Relaxed structures: InP

In InP, a fraction x of the P atoms was replaced by Sb. Every composition used one cell of 8 atoms with 4 of these sites, and the atoms and the lattice relaxed.

InSb (F-43m), relaxed in PBE+D3 (CP2K):
{"group": "F-43m", "cell": {"a": 6.603}, "sites": [["In", "4a", 0, 0, 0], ["Sb", "4c", 0.25, 0.25, 0.25]]}
